Relaxed structures: CsSnF3

Films of CsSnF3 with (010) faces were cut to different thicknesses. Each has the bulk's composition, and bare surfaces. The in-plane lattice was held at the bulk's, and all atoms relaxed.

The (010) surface of CsSnF3 (Pnma), 4.5 Å film, relaxed in PBEsol:
20
Lattice="14.4366 0 0 0 6.7505 0 0 0 15.2542" pbc="T T F"
Sn 12.554 0.504 6.233
Sn 9.101 3.88 6.233
F 10.994 1.833 6.435
F 10.661 5.208 6.435
F 13.8 2.076 6.723
F 7.855 5.451 6.723
Cs 2.08 2.918 6.788
Cs 5.139 6.293 6.788
F 5.101 3.248 7.022
F 2.117 6.623 7.022
F 12.32 0.127 8.232
F 9.335 3.502 8.232
Cs 9.298 0.457 8.467
F 6.582 1.299 8.531
Cs 12.357 3.833 8.467
F 0.637 4.675 8.531
F 3.775 1.542 8.819
F 3.443 4.917 8.819
Sn 5.336 2.871 9.022
Sn 1.883 6.246 9.022

The (010) surface of CsSnF3 (Pnma), 6.8 Å film, relaxed in PBEsol:
30
Lattice="14.4366 0 0 0 6.7505 0 0 0 17.5085" pbc="T T F"
Cs 2.162 3.172 6.542
Cs 5.056 6.547 6.542
Sn 12.673 0.399 6.58
F 5.08 2.725 6.602
Sn 8.982 3.774 6.58
F 2.138 6.101 6.602
F 13.841 2.043 6.682
F 7.814 5.419 6.682
F 11.076 1.631 6.851
F 10.578 5.006 6.851
F 12.636 0.201 8.754
Cs 9.13 0.311 8.754
F 6.416 1.18 8.754
F 3.671 1.928 8.754
Sn 5.45 3.043 8.754
F 9.019 3.576 8.754
Cs 12.525 3.686 8.754
F 0.802 4.555 8.754
F 3.547 5.303 8.754
Sn 1.769 6.418 8.754
F 11.076 1.631 10.658
F 10.578 5.006 10.658
F 13.841 2.043 10.826
F 7.814 5.419 10.826
Sn 12.673 0.399 10.928
F 5.08 2.725 10.906
Sn 8.982 3.774 10.928
F 2.138 6.101 10.906
Cs 2.162 3.172 10.966
Cs 5.056 6.547 10.966

The (010) surface of CsSnF3 (Pnma), 9.0 Å film, relaxed in PBEsol:
40
Lattice="14.4366 0 0 0 6.7505 0 0 0 19.7627" pbc="T T F"
Sn 12.54 0.522 6.22
Sn 9.115 3.897 6.22
F 11.007 1.847 6.543
F 10.648 5.222 6.543
F 13.871 2.064 6.565
Cs 2.071 3.119 6.644
F 7.783 5.439 6.565
Cs 5.148 6.494 6.644
F 5.064 2.824 6.721
F 2.155 6.2 6.721
F 12.524 0.18 8.252
F 9.131 3.556 8.252
Cs 9.262 0.32 8.59
Cs 12.393 3.695 8.59
Sn 5.52 3.07 8.745
Sn 1.698 6.445 8.745
F 6.431 1.222 8.769
F 0.787 4.597 8.769
F 3.765 2.004 8.996
F 3.453 5.379 8.996
F 10.983 1.372 10.767
F 10.671 4.747 10.767
Sn 12.738 0.306 11.017
F 13.65 2.154 10.994
Sn 8.916 3.681 11.017
F 8.005 5.529 10.994
Cs 2.043 3.055 11.173
Cs 5.175 6.43 11.173
F 5.305 3.195 11.51
F 1.913 6.57 11.51
F 12.282 0.551 13.042
F 9.373 3.926 13.042
Cs 9.289 0.256 13.119
Cs 12.366 3.632 13.119
F 6.653 1.311 13.198
F 3.788 1.528 13.22
F 0.565 4.687 13.198
F 3.43 4.904 13.22
Sn 5.322 2.854 13.543
Sn 1.897 6.229 13.543
